Trigonal Au2In2Sb from first principles

The starting structure is that of Au3In2 (P-3m1), with 1/3 of the Au replaced by Sb in one ordered arrangement.

How was it computed?
The geometry is from r2SCAN (VASP, 450 eV cutoff) under symmetry constraints. Values from PBEsol (VASP), the machine-learned potential PET-OMAD-S and BEEF-vdW (VASP) follow a separate relaxation.

Computing times, on virtual CPUs of a shared Intel Xeon server
Method | k-points | One run
r2SCAN (VASP) | 11×11×6 | not given
r2SCAN (GPAW) | 11×11×6 | 1.9 min on 8 CPUs
PBEsol (VASP) | 11×11×6 | not given
BEEF-vdW (VASP) | 11×11×6 | not given
revTPSS (VASP) | 11×11×6 | not given
HSE06 (VASP) | 10×10×6 | not given
HSEsol (VASP) | 10×10×6 | not given
PET-OMAD-S | n/a | under 1 s on 1 CPU
One run is the wall time to compute the 5-atom cell from scratch, at fixed geometry with those k-points, plus any analysis of its bands, orbitals and charges, which differs between methods. HSE06 (VASP) takes its exact exchange from every second k-point along each axis. HSEsol (VASP) takes its exact exchange from every second k-point along each axis.

A machine-learned potential finds that this structure, once disturbed, distorts and gains at least 45 meV per atom. BEEF-vdW is a GGA with nonlocal correlation for dispersion forces, fitted with surface chemistry in mind. The density of states is a broadened average over interpolated bands, and can be 20% or more from the value at the Fermi level itself. The k-mesh alone can make changes of about 3% in the density of states, so its trend here is hardly resolved.

Where are the atoms?
The crystal is trigonal (P3m1). Its primitive cell in POSCAR format:
Au2In2Sb
1.0
4.4692 0 0
-2.2346 3.8704 0
0 0 7.0886
In Sb Au
2 1 2
Direct
0 0 0.3335
0.6667 0.3333 0.6111
0 0 0.8229
0.6667 0.3333 0.2057
0.3333 0.6667 0.0269

What does the calculation predict?
Formation energy (eV/atom): r2SCAN gives −0.057, PBEsol gives −0.029, PET-OMAD-S gives −0.029, BEEF-vdW gives −0.015
Volume per atom (Å³): r2SCAN gives 24.52, PBEsol gives 23.84, PET-OMAD-S gives 23.70, BEEF-vdW gives 26.44
Density of states at E_F (states/eV per atom): r2SCAN gives 0.38, PBEsol gives 0.40, BEEF-vdW gives 0.44

It has no band gap in r2SCAN. It has none in HSE06 or HSEsol either.

What is known of its stability?
At 0 K, PET-OMAD-S finds almost no stiffness against one strain.